YHf2Zr (Pmm2)

This crystal was built from LuHf2Zr (Pmm2; itself made from HfZr by substitution) by replacing Lu by Y.

We optimised the atoms and lattice with plane-wave PBEsol in our DFT code, keeping the symmetry. For comparison we relaxed it with the machine-learned potential SevenNet-0, r2SCAN (VASP) and LDA (GPAW).

Computing times, on virtual CPUs of a shared Intel Xeon (Granite Rapids) server
Method | k-points | One run
PBEsol (our DFT code) | 11×7×7 | 55 s on 2 CPUs
LDA (GPAW) | 11×7×7 | not given
r2SCAN (VASP) | 11×7×7 | not given
SevenNet-0 | n/a | under 1 s on 1 CPU
One run is the wall time to compute the 4-atom cell from scratch, at fixed geometry with those k-points, plus any analysis of its bands, orbitals and charges, which differs between methods.

The density of states is a broadened average over interpolated bands, and can be 20% or more from the value at the Fermi level itself. The Fermi velocity is from interpolated bands, which at times puts it 10 to 20% too low.

Property | PBEsol | SevenNet-0 | r2SCAN | LDA
Formation energy (eV/atom) | 0.082 | 0.120 | n/a | 0.076
Volume per atom (Å³) | 23.59 | 24.64 | 24.58 | 22.73
Bulk modulus (GPa) | 85 | 81 | 83 | n/a
Density of states at E_F (states/eV per atom) | 0.82 | n/a | 0.77 | 0.80
Shear modulus (GPa) | 50 | 10 | 51 | n/a
Debye temperature from elasticity (K) | 266 | 123 | 269 | n/a
Highest phonon at Γ (cm⁻¹) | 175 | 125 | 174 | n/a
Mean Fermi velocity (10⁵ m/s) | 2.8 | n/a | 3.0 | 2.9

It has no band gap in PBEsol, and the states at the Fermi level are mainly Hf d and Zr d.

At 0 K, PBEsol finds no imaginary vibration at the zone centre. In PBEsol it is unstable against its elements.

data_YHf2Zr
_symmetry_space_group_name_H-M 'Pmm2'
_symmetry_Int_Tables_number 25
_cell_length_a 3.246
_cell_length_b 5.13
_cell_length_c 5.666
_cell_angle_alpha 90
_cell_angle_beta 90
_cell_angle_gamma 90
loop_
_atom_site_label
_atom_site_fract_x
_atom_site_fract_y
_atom_site_fract_z
Zr1 0.5 0 0.4969
Y1 0 0 0.9958
Hf1 0 0.5 0.657
Hf2 0.5 0.5 0.1837